Relaxed structures: MgCo2AsP

In MgCo2AsP, every Mg atom was replaced by Ca, Cd or In. Each began in the structure of MgCo2AsP, and the atoms and the lattice relaxed within its symmetry.

MgCo2AsP (I4mm), relaxed in HSE06:
{"group": "I4mm", "cell": {"a": 3.767, "c": 9.383}, "sites": [["As", "2a", 0, 0, 0.3803], ["Co", "4b", 0, 0.5, 0.2407], ["Mg", "2a", 0, 0, 0.0119], ["P", "2a", 0, 0, 0.6264]]}

MgCo2AsP (I4mm), relaxed in HISS:
{"group": "I4mm", "cell": {"a": 3.718, "c": 9.497}, "sites": [["As", "2a", 0, 0, 0.3816], ["Co", "4b", 0, 0.5, 0.2396], ["Mg", "2a", 0, 0, 0.0155], ["P", "2a", 0, 0, 0.6237]]}

CaCo2AsP (I4mm), spin-polarized, relaxed in HSE06 (doubtful):
{"group": "I4mm", "cell": {"a": 3.962, "c": 9.552}, "sites": [["As", "2a", 0, 0, 0.3691], ["Ca", "2a", 0, 0, 0.0015], ["Co", "4b", 0, 0.5, 0.2439], ["P", "2a", 0, 0, 0.6417]]}

CaCo2AsP (I4mm), spin-polarized, relaxed in HISS:
{"group": "I4mm", "cell": {"a": 3.969, "c": 9.396}, "sites": [["As", "2a", 0, 0, 0.3688], ["Ca", "2a", 0, 0, 0.0012], ["Co", "4b", 0, 0.5, 0.244], ["P", "2a", 0, 0, 0.642]]}

CdCo2AsP (started in I4mm), spin-polarized, relaxed in HSE06 (doubtful):
{"group": "Fmm2", "cell": {"a": 5.688, "b": 5.696, "c": 8.888}, "sites": [["As", "4a", 0, 0, 0.6265], ["Cd", "4a", 0, 0, 0.9947], ["Co", "8b", 0.25, 0.25, 0.2583], ["P", "4a", 0, 0, 0.3622]]}

CdCo2AsP (I4mm), spin-polarized, relaxed in HISS (doubtful):
{"group": "I4mm", "cell": {"a": 4.025, "c": 8.758}, "sites": [["As", "2a", 0, 0, 0.3728], ["Cd", "2a", 0, 0, 0.0051], ["Co", "4b", 0, 0.5, 0.2417], ["P", "2a", 0, 0, 0.6387]]}

InCo2AsP (Fmm2), relaxed in HSE06:
{"group": "Fmm2", "cell": {"a": 5.484, "b": 6.116, "c": 8.515}, "sites": [["As", "4a", 0, 0, 0.6309], ["Co", "8b", 0.25, 0.25, 0.2586], ["In", "4a", 0, 0, 0.9964], ["P", "4a", 0, 0, 0.3555]]}

InCo2AsP (Fmm2), held on the lattice of MgCo2AsP, relaxed in PBEsol:
{"group": "Fmm2", "cell": {"a": 5.388, "b": 5.389, "c": 9.317}, "sites": [["As", "4a", 0, 0, 0.6226], ["Co", "8b", 0.25, 0.25, 0.2594], ["In", "4a", 0, 0, 0.9896], ["P", "4a", 0, 0, 0.3691]]}

InCo2AsP (started in Fmm2), held on the lattice of MgCo2AsP, relaxed in HSE06:
{"group": "I4mm", "cell": {"a": 3.768, "c": 9.378}, "sites": [["As", "2a", 0, 0, 0.3786], ["Co", "4b", 0, 0.5, 0.2398], ["In", "2a", 0, 0, 0.0125], ["P", "2a", 0, 0, 0.6294]]}

InCo2AsP (started in Fmm2), held on the lattice of MgCo2AsP, relaxed in HISS:
{"group": "I4mm", "cell": {"a": 3.717, "c": 9.494}, "sites": [["As", "2a", 0, 0, 0.3805], ["Co", "4b", 0, 0.5, 0.2388], ["In", "2a", 0, 0, 0.0152], ["P", "2a", 0, 0, 0.6268]]}
